Relaxed structures: Ir3Co

One point defect at a time was put into Ir3Co: Ir vacancy (next to 2 Co and 10 Ir); Co-on-Ir antisite (next to 2 Co and 10 Ir); Ir vacancy (next to 4 Co and 8 Ir). The perfect cell has 32 atoms. Its lattice was held, and the atoms relaxed.

Ir3Co (Pmmm), spin-polarized, relaxed in r2SCAN:
{"group": "Pmmm", "cell": {"a": 2.691, "b": 3.748, "c": 5.347}, "sites": [["Co", "1a", 0, 0, 0], ["Ir", "1c", 0, 0, 0.5], ["Ir", "2t", 0.5, 0.5, 0.2434]]}

A neutral Ir vacancy (next to 2 Co and 10 Ir) in Ir3Co (Pmmm), 32-atom cell, spin-polarized, relaxed in r2SCAN:
{"group": "Fmmm", "cell": {"a": 10.694, "b": 10.763, "c": 14.993}, "sites": [["Co", "8d", 0.25, 0, 0.25], ["Co", "8e", 0.25, 0.25, 0], ["Co", "8f", 0.25, 0.25, 0.25], ["Co", "8g", 0.2445, 0, 0.5], ["Ir", "4a", 0, 0, 0], ["Ir", "8c", 0, 0.25, 0.25], ["Ir", "8h", 0, 0.2486, 0.5], ["Ir", "8i", 0, 0, 0.2519], ["Ir", "32p", 0.1273, 0.1233, 0.3763], ["Ir", "32p", 0.128, 0.1251, 0.1246]]}

A neutral Ir vacancy (next to 2 Co and 10 Ir) in Ir3Co (Pmmm), 32-atom cell, spin-polarized, relaxed in PBEsol:
{"group": "Fmmm", "cell": {"a": 10.606, "b": 10.709, "c": 14.878}, "sites": [["Co", "8d", 0.25, 0, 0.25], ["Co", "8e", 0.25, 0.25, 0], ["Co", "8f", 0.25, 0.25, 0.25], ["Co", "8g", 0.25, 0, 0], ["Ir", "4a", 0, 0, 0], ["Ir", "8c", 0, 0.25, 0.25], ["Ir", "8h", 0, 0.2486, 0.5], ["Ir", "8i", 0, 0, 0.2518], ["Ir", "32p", 0.1276, 0.1229, 0.3771], ["Ir", "32p", 0.129, 0.1251, 0.125]]}

A neutral Co-on-Ir antisite (next to 2 Co and 10 Ir) in Ir3Co (Pmmm), 32-atom cell, spin-polarized, relaxed in r2SCAN:
{"group": "Fmmm", "cell": {"a": 10.694, "b": 10.763, "c": 14.993}, "sites": [["Co", "4b", 0, 0, 0.5], ["Co", "8d", 0.25, 0, 0.25], ["Co", "8e", 0.25, 0.25, 0], ["Co", "8f", 0.25, 0.25, 0.25], ["Co", "8g", 0.2479, 0, 0.5], ["Ir", "4a", 0, 0, 0], ["Ir", "8c", 0, 0.25, 0.25], ["Ir", "8h", 0, 0.2494, 0.5], ["Ir", "8i", 0, 0, 0.2508], ["Ir", "32p", 0.1275, 0.1239, 0.376], ["Ir", "32p", 0.1283, 0.1251, 0.1247]]}

A neutral Co-on-Ir antisite (next to 2 Co and 10 Ir) in Ir3Co (Pmmm), 32-atom cell, spin-polarized, relaxed in PBEsol:
{"group": "Fmmm", "cell": {"a": 10.606, "b": 10.709, "c": 14.878}, "sites": [["Co", "4b", 0, 0, 0.5], ["Co", "8d", 0.25, 0, 0.25], ["Co", "8e", 0.25, 0.25, 0], ["Co", "8f", 0.25, 0.25, 0.25], ["Co", "8g", 0.249, 0, 0.5], ["Ir", "4a", 0, 0, 0], ["Ir", "8c", 0, 0.25, 0.25], ["Ir", "8h", 0, 0.2495, 0.5], ["Ir", "8i", 0, 0, 0.2506], ["Ir", "32p", 0.1277, 0.1236, 0.3766], ["Ir", "32p", 0.129, 0.1252, 0.1251]]}

A neutral Ir vacancy (next to 4 Co and 8 Ir) in Ir3Co (Pmmm), 32-atom cell, spin-polarized, relaxed in r2SCAN:
{"group": "Fmm2", "cell": {"a": 10.763, "b": 14.993, "c": 10.694}, "sites": [["Co", "16e", 0.1223, 0.1219, 0.2524], ["Co", "16e", 0.1252, 0.1261, 0.7496], ["Ir", "4a", 0, 0, 0.1288], ["Ir", "4a", 0, 0, 0.6261], ["Ir", "4a", 0, 0, 0.8707], ["Ir", "8b", 0.25, 0.25, 0.1268], ["Ir", "8b", 0.25, 0.25, 0.3702], ["Ir", "8c", 0, 0.2484, 0.373], ["Ir", "8c", 0, 0.2497, 0.6297], ["Ir", "8d", 0.2484, 0, 0.3718], ["Ir", "8d", 0.2499, 0, 0.6285], ["Ir", "16e", 0.1236, 0.1234, 0.4995], ["Ir", "16e", 0.1255, 0.1253, 0.9993]]}

A neutral Ir vacancy (next to 4 Co and 8 Ir) in Ir3Co (Pmmm), 32-atom cell, spin-polarized, relaxed in PBEsol:
{"group": "Fmm2", "cell": {"a": 10.709, "b": 14.878, "c": 10.606}, "sites": [["Co", "16e", 0.125, 0.1237, 0.2507], ["Co", "16e", 0.1254, 0.1262, 0.7496], ["Ir", "4a", 0, 0, 0.1325], ["Ir", "4a", 0, 0, 0.6273], ["Ir", "4a", 0, 0, 0.8714], ["Ir", "8b", 0.25, 0.25, 0.1283], ["Ir", "8b", 0.25, 0.25, 0.3708], ["Ir", "8c", 0, 0.2483, 0.3716], ["Ir", "8c", 0, 0.2496, 0.6292], ["Ir", "8d", 0.2483, 0, 0.3709], ["Ir", "8d", 0.2496, 0, 0.1291], ["Ir", "16e", 0.1238, 0.1231, 0.499], ["Ir", "16e", 0.1251, 0.1254, 0.0001]]}
